Relaxed structures: PbSnSSe

One point defect at a time was put into PbSnSSe: Pb vacancy (next to 4 S and 2 Se); Pb interstitial. The perfect cell has 32 atoms. Its lattice was held, and the atoms relaxed.

PbSnSSe (P2/m), relaxed in LDA (VASP):
{"group": "P2/m", "cell": {"a": 7.198, "b": 4.152, "c": 7.206, "beta": 109.45}, "sites": [["Pb", "1a", 0, 0, 0], ["Pb", "1e", 0.5, 0.5, 0], ["S", "2n", 0.253, 0.5, 0.2589], ["Se", "2m", 0.2469, 0, 0.7413], ["Sn", "1f", 0, 0.5, 0.5], ["Sn", "1g", 0.5, 0, 0.5]]}

A neutral Pb vacancy (next to 4 S and 2 Se) in PbSnSSe (P2/m), 32-atom cell, relaxed in r2SCAN (our DFT code):
{"group": "C2/m", "cell": {"a": 14.693, "b": 16.967, "c": 8.487, "beta": 125.25}, "sites": [["Pb", "2b", 0, 0.5, 0], ["Pb", "4g", 0, 0.258, 0], ["Pb", "8j", 0.2435, 0.3768, 0.985], ["S", "8j", 0.009, 0.3775, 0.7619], ["S", "8j", 0.0135, 0.1305, 0.2866], ["Se", "4i", 0.2451, 0, 0.7378], ["Se", "4i", 0.2453, 0, 0.2577], ["Se", "8j", 0.2474, 0.2493, 0.744], ["Sn", "2c", 0, 0, 0.5], ["Sn", "2d", 0, 0.5, 0.5], ["Sn", "4h", 0, 0.2417, 0.5], ["Sn", "8j", 0.2331, 0.1231, 0.4813]]}

A neutral Pb vacancy (next to 4 S and 2 Se) in PbSnSSe (P2/m), 32-atom cell, relaxed in PBEsol (our DFT code):
{"group": "C2/m", "cell": {"a": 14.496, "b": 16.744, "c": 8.386, "beta": 125.23}, "sites": [["Pb", "2b", 0, 0.5, 0], ["Pb", "4g", 0, 0.2532, 0], ["Pb", "8j", 0.2465, 0.3771, 0.9898], ["S", "8j", 0.003, 0.3763, 0.7537], ["S", "8j", 0.0097, 0.131, 0.2817], ["Se", "4i", 0.2447, 0, 0.2561], ["Se", "4i", 0.2459, 0, 0.7385], ["Se", "8j", 0.2468, 0.2494, 0.7434], ["Sn", "2c", 0, 0, 0.5], ["Sn", "2d", 0, 0.5, 0.5], ["Sn", "4h", 0, 0.2449, 0.5], ["Sn", "8j", 0.2395, 0.1236, 0.4869]]}

A neutral Pb vacancy (next to 4 S and 2 Se) in PbSnSSe (P2/m), 32-atom cell, relaxed in LDA (VASP):
{"group": "C2/m", "cell": {"a": 14.396, "b": 16.606, "c": 8.318, "beta": 125.23}, "sites": [["Pb", "2b", 0, 0.5, 0], ["Pb", "4g", 0, 0.2517, 0], ["Pb", "8j", 0.2488, 0.3771, 0.9928], ["S", "8j", 0.0014, 0.376, 0.7515], ["S", "8j", 0.0083, 0.1308, 0.2793], ["Se", "4i", 0.2445, 0, 0.2554], ["Se", "4i", 0.246, 0, 0.7385], ["Se", "8j", 0.2467, 0.2494, 0.743], ["Sn", "2c", 0, 0, 0.5], ["Sn", "2d", 0, 0.5, 0.5], ["Sn", "4h", 0, 0.2463, 0.5], ["Sn", "8j", 0.2415, 0.1237, 0.4885]]}

A neutral Pb interstitial in PbSnSSe (P2/m), 32-atom cell, relaxed in r2SCAN (our DFT code):
33
Lattice="-4.8978 0 -6.9307 7.3464 8.4837 0.0003 7.3464 -8.4837 0.0003" pbc="T T T"
Pb 5.997 2.037 -6.893
Pb -1.349 2.205 -6.893
Pb -1.333 -2.121 -6.837
Pb 1.986 -2.121 -6.286
S 3.7 6.363 -5.441
Se 7.484 0.028 -5.278
Se 0.138 4.214 -5.278
S 4.372 -2.121 -5.124
Se -0.273 0.214 -5.024
Se 7.073 4.028 -5.024
S 3.452 -6.551 -4.773
S 3.452 2.309 -4.773
Sn 5.029 -4.193 -3.492
Sn 8.543 -2.121 -3.474
Sn 5.029 -0.049 -3.492
Sn 12.137 0.045 -3.407
Sn 8.551 2.07 -3.441
Sn 1.205 2.172 -3.441
Sn 4.79 4.196 -3.408
Sn 1.215 -2.121 -3.27
S 6.229 -2.121 -2.187
Se 2.599 -4.111 -1.938
Se 2.599 -0.13 -1.938
S 6.495 6.363 -1.801
S 5.64 -6.595 -1.716
Se 9.533 -4.114 -1.672
Se 9.533 -0.127 -1.672
S 5.64 2.353 -1.716
Pb 11.175 -2.121 -0.159
Pb 7.335 -5.051 -0.044
Pb 0.094 -0.053 -0.036
Pb 7.335 0.81 -0.044
Pb 7.44 4.295 -0.035

A neutral Pb interstitial in PbSnSSe (P2/m), 32-atom cell, relaxed in PBEsol (our DFT code):
33
Lattice="-4.835 0 -6.8521 7.2478 8.3718 0.0033 7.2478 -8.3718 0.0033" pbc="T T T"
Pb -1.39 -2.093 -6.785
Pb -1.298 2.133 -6.828
Pb 5.95 2.053 -6.825
Pb 2.432 4.24 -6.842
Pb 2.432 8.318 -6.842
Pb 1.843 -2.093 -6.259
S 3.607 6.279 -5.207
Se 7.288 0.03 -5.12
Se 0.041 4.156 -5.124
S 4.185 -2.093 -4.985
Se -0.139 0.135 -5.023
Se 7.109 4.051 -5.02
S 3.492 -6.441 -4.824
S 3.492 2.255 -4.824
Sn 8.418 -2.093 -3.454
Sn 4.894 -4.197 -3.412
Sn 4.894 0.011 -3.412
Sn 12.018 -0.035 -3.398
Sn 1.19 2.106 -3.404
Sn 8.438 2.08 -3.4
Sn 4.77 4.22 -3.402
Sn 1.103 -2.093 -3.216
S 6.1 -2.093 -2.124
Se 2.449 -4.137 -1.817
Se 2.449 -0.049 -1.817
S 6.205 6.279 -1.773
S 5.74 -6.507 -1.747
Se 9.554 -4.107 -1.738
Se 9.554 -0.079 -1.738
S 5.74 2.321 -1.747
Pb 7.326 -4.951 -0.1
Pb 10.974 -2.093 -0.056
Pb 7.326 0.765 -0.1

A neutral Pb interstitial in PbSnSSe (P2/m), 32-atom cell, relaxed in LDA (VASP):
33
Lattice="-4.7985 0 -6.7942 7.198 8.3031 -0.0002 7.198 -8.3031 -0.0002" pbc="T T T"
Pb 5.892 2.038 -6.766
Pb -1.307 2.114 -6.766
Pb 2.418 4.194 -6.789
Pb 2.418 8.261 -6.789
Pb -1.359 -2.076 -6.741
Pb 1.827 -2.076 -6.221
S 3.591 6.227 -5.159
Se 7.239 0.03 -5.08
Se 0.041 4.121 -5.08
Se -0.132 0.128 -4.982
Se 7.066 4.023 -4.982
S 4.161 -2.076 -4.939
S 3.477 -6.394 -4.777
S 3.477 2.242 -4.777
Sn 4.858 -4.184 -3.387
Sn 8.368 -2.076 -3.443
Sn 11.937 -0.057 -3.376
Sn 4.858 0.032 -3.387
Sn 1.168 2.088 -3.363
Sn 8.366 2.063 -3.363
Sn 4.739 4.208 -3.376
Sn 1.103 -2.076 -3.208
S 6.057 -2.076 -2.121
Se 2.433 -4.111 -1.803
Se 2.433 -0.04 -1.803
S 6.162 6.227 -1.761
S 5.705 -6.453 -1.739
Se 9.498 -4.071 -1.735
Se 9.498 -0.08 -1.735
S 5.705 2.302 -1.739
Pb 7.278 -4.904 -0.096
Pb 10.91 -2.076 -0.064
Pb 7.278 0.753 -0.096
